Relaxed structures: K2BiSbO4

In K2BiSbO4, every K atom was replaced by Na, Ag or Cs. Each began in the structure of K2BiSbO4, and the atoms and the lattice relaxed within its symmetry.

K2BiSbO4 (C2), relaxed in PBEsol (our DFT code):
{"group": "C2", "cell": {"a": 7.828, "b": 8.021, "c": 5.803, "beta": 125.23}, "sites": [["Bi", "2b", 0, 0.8943, 0.5], ["K", "2a", 0, 0.626, 0], ["K", "2b", 0, 0.3627, 0.5], ["O", "4c", 0.1873, 0.945, 0.9804], ["O", "4c", 0.1885, 0.0633, 0.4627], ["Sb", "2a", 0, 0.1005, 0]]}

K2BiSbO4 (C2), relaxed in LDA (CP2K):
{"group": "C2", "cell": {"a": 7.718, "b": 7.622, "c": 5.813, "beta": 125.38}, "sites": [["Bi", "2b", 0, 0.888, 0.5], ["K", "2a", 0, 0.6238, 0], ["K", "2b", 0, 0.3663, 0.5], ["O", "4c", 0.1901, 0.94, 0.9803], ["O", "4c", 0.1924, 0.0677, 0.4639], ["Sb", "2a", 0, 0.1064, 0]]}

Na2BiSbO4 (C2), relaxed in r2SCAN (our DFT code):
{"group": "C2", "cell": {"a": 7.497, "b": 7.383, "c": 5.721, "beta": 128.71}, "sites": [["Bi", "2b", 0, 0.8809, 0.5], ["Na", "2a", 0, 0.6125, 0], ["Na", "2b", 0, 0.3659, 0.5], ["O", "4c", 0.2039, 0.0716, 0.489], ["O", "4c", 0.2052, 0.9425, 0.0078], ["Sb", "2a", 0, 0.1125, 0]]}

Na2BiSbO4 (C2), relaxed in PBEsol (our DFT code):
{"group": "C2", "cell": {"a": 7.4, "b": 7.27, "c": 5.744, "beta": 128.25}, "sites": [["Bi", "2b", 0, 0.8788, 0.5], ["Na", "2a", 0, 0.616, 0], ["Na", "2b", 0, 0.3672, 0.5], ["O", "4c", 0.2068, 0.9379, 0.0051], ["O", "4c", 0.2072, 0.0743, 0.4872], ["Sb", "2a", 0, 0.1135, 0]]}

Na2BiSbO4 (C2), relaxed in LDA (CP2K):
{"group": "C2", "cell": {"a": 7.275, "b": 7.042, "c": 5.743, "beta": 128.06}, "sites": [["Bi", "2b", 0, 0.875, 0.5], ["Na", "2a", 0, 0.6181, 0], ["Na", "2b", 0, 0.367, 0.5], ["O", "4c", 0.2097, 0.932, 0.005], ["O", "4c", 0.2113, 0.0794, 0.4885], ["Sb", "2a", 0, 0.117, 0]]}

Ag2BiSbO4 (C2), relaxed in PBEsol (our DFT code) (doubtful: two programs disagree under PBEsol):
{"group": "C2", "cell": {"a": 7.646, "b": 7.805, "c": 5.606, "beta": 122.78}, "sites": [["Ag", "2a", 0, 0.4386, 0], ["Ag", "2b", 0, 0.5626, 0.5], ["Bi", "2b", 0, 0.1244, 0.5], ["O", "4c", 0.1816, 0.9417, 0.8214], ["O", "4c", 0.1823, 0.0523, 0.3056], ["Sb", "2a", 0, 0.8865, 0]]}

Ag2BiSbO4 (C2), relaxed in LDA (CP2K) (doubtful: it relaxed to a cell whose proportions differ from the given one's by over 8%):
{"group": "C2", "cell": {"a": 7.908, "b": 7.029, "c": 5.584, "beta": 126.23}, "sites": [["Ag", "2a", 0, 0.4097, 0], ["Ag", "2b", 0, 0.6153, 0.5], ["Bi", "2b", 0, 0.1373, 0.5], ["O", "4c", 0.1806, 0.9232, 0.8288], ["O", "4c", 0.184, 0.0599, 0.3209], ["Sb", "2a", 0, 0.8715, 0]]}

Cs2BiSbO4 (C2), relaxed in r2SCAN (our DFT code):
{"group": "C2", "cell": {"a": 8.232, "b": 9.677, "c": 5.78, "beta": 122.45}, "sites": [["Bi", "2b", 0, 0.9142, 0.5], ["Cs", "2a", 0, 0.6404, 0], ["Cs", "2b", 0, 0.3509, 0.5], ["O", "4c", 0.1723, 0.0503, 0.4453], ["O", "4c", 0.1727, 0.956, 0.9646], ["Sb", "2a", 0, 0.082, 0]]}

Cs2BiSbO4 (C2), relaxed in PBEsol (our DFT code):
{"group": "C2", "cell": {"a": 8.19, "b": 9.5, "c": 5.787, "beta": 122.92}, "sites": [["Bi", "2b", 0, 0.913, 0.5], ["Cs", "2a", 0, 0.6406, 0], ["Cs", "2b", 0, 0.3504, 0.5], ["O", "4c", 0.1761, 0.9549, 0.9666], ["O", "4c", 0.1761, 0.0514, 0.4481], ["Sb", "2a", 0, 0.0834, 0]]}

Cs2BiSbO4 (C2), relaxed in LDA (CP2K):
{"group": "C2", "cell": {"a": 8.163, "b": 9.034, "c": 5.807, "beta": 123.02}, "sites": [["Bi", "2b", 0, 0.9085, 0.5], ["Cs", "2a", 0, 0.6391, 0], ["Cs", "2b", 0, 0.3533, 0.5], ["O", "4c", 0.1768, 0.9523, 0.964], ["O", "4c", 0.1779, 0.0533, 0.4467], ["Sb", "2a", 0, 0.088, 0]]}

Ag2BiSbO4 (C2), held on the lattice of K2BiSbO4, relaxed in r2SCAN (our DFT code):
{"group": "C2", "cell": {"a": 7.89, "b": 8.101, "c": 5.787, "beta": 125.14}, "sites": [["Ag", "2a", 0, 0.5658, 0], ["Ag", "2b", 0, 0.4348, 0.5], ["Bi", "2b", 0, 0.8869, 0.5], ["O", "4c", 0.1808, 0.9486, 0.3125], ["O", "4c", 0.1813, 0.0558, 0.8319], ["Sb", "2a", 0, 0.1036, 0]]}

Ag2BiSbO4 (C2), held on the lattice of K2BiSbO4, relaxed in PBEsol (our DFT code):
{"group": "C2", "cell": {"a": 7.828, "b": 8.021, "c": 5.803, "beta": 125.22}, "sites": [["Ag", "2a", 0, 0.5579, 0], ["Ag", "2b", 0, 0.4455, 0.5], ["Bi", "2b", 0, 0.8844, 0.5], ["O", "4c", 0.1832, 0.9484, 0.3157], ["O", "4c", 0.1839, 0.055, 0.8349], ["Sb", "2a", 0, 0.1054, 0]]}

Ag2BiSbO4 (C2), held on the lattice of K2BiSbO4, relaxed in LDA (CP2K):
{"group": "C2", "cell": {"a": 7.718, "b": 7.622, "c": 5.813, "beta": 125.38}, "sites": [["Ag", "2a", 0, 0.58, 0], ["Ag", "2b", 0, 0.4237, 0.5], ["Bi", "2b", 0, 0.8781, 0.5], ["O", "4c", 0.1801, 0.9369, 0.3066], ["O", "4c", 0.1805, 0.0665, 0.8255], ["Sb", "2a", 0, 0.1115, 0]]}
